Relaxed structures: Ta2NbGe3Si3

A uniaxial stress strained Ta2NbGe3Si3 along [100]. Positive strain is tensile. Indices refer to the conventional cell of the ordered crystal (C2). The atoms and the rest of the lattice relaxed, so that the only stress is the imposed one.

Ta2NbGe3Si3 (C2), +0.5% uniaxial strain along [100], relaxed in PBEsol (VASP):
{"group": "C2", "cell": {"a": 4.874, "b": 8.405, "c": 6.645, "beta": 90.15}, "sites": [["Ge", "2b", 0, 0.837, 0.5], ["Ge", "4c", 0.246, 0.9211, 0.8374], ["Nb", "2b", 0, 0.5011, 0.5], ["Si", "2b", 0, 0.1604, 0.5], ["Si", "4c", 0.239, 0.0821, 0.1721], ["Ta", "4c", 0.2484, 0.2476, 0.8341]]}

Ta2NbGe3Si3 (C2), +1% uniaxial strain along [100], relaxed in PBEsol (VASP):
{"group": "C2", "cell": {"a": 4.898, "b": 8.396, "c": 6.641, "beta": 90.15}, "sites": [["Ge", "2b", 0, 0.8369, 0.5], ["Ge", "4c", 0.2459, 0.9209, 0.8372], ["Nb", "2b", 0, 0.5011, 0.5], ["Si", "2b", 0, 0.1605, 0.5], ["Si", "4c", 0.2389, 0.0821, 0.1722], ["Ta", "4c", 0.2482, 0.2477, 0.8338]]}

Ta2NbGe3Si3 (C2), +1.5% uniaxial strain along [100], relaxed in PBEsol (VASP):
{"group": "C2", "cell": {"a": 4.923, "b": 8.388, "c": 6.637, "beta": 90.16}, "sites": [["Ge", "2b", 0, 0.8369, 0.5], ["Ge", "4c", 0.2458, 0.9208, 0.8371], ["Nb", "2b", 0, 0.501, 0.5], ["Si", "2b", 0, 0.1607, 0.5], ["Si", "4c", 0.2387, 0.0821, 0.1722], ["Ta", "4c", 0.2479, 0.2478, 0.8335]]}

Ta2NbGe3Si3 (C2), +1.5% uniaxial strain along [100], other dimensions held, relaxed in PBEsol (VASP):
{"group": "C2", "cell": {"a": 4.923, "b": 8.414, "c": 6.65, "beta": 90.15}, "sites": [["Ge", "2b", 0, 0.8369, 0.5], ["Ge", "4c", 0.2459, 0.9209, 0.8372], ["Nb", "2b", 0, 0.501, 0.5], ["Si", "2b", 0, 0.1606, 0.5], ["Si", "4c", 0.2388, 0.0821, 0.1722], ["Ta", "4c", 0.248, 0.2477, 0.8336]]}
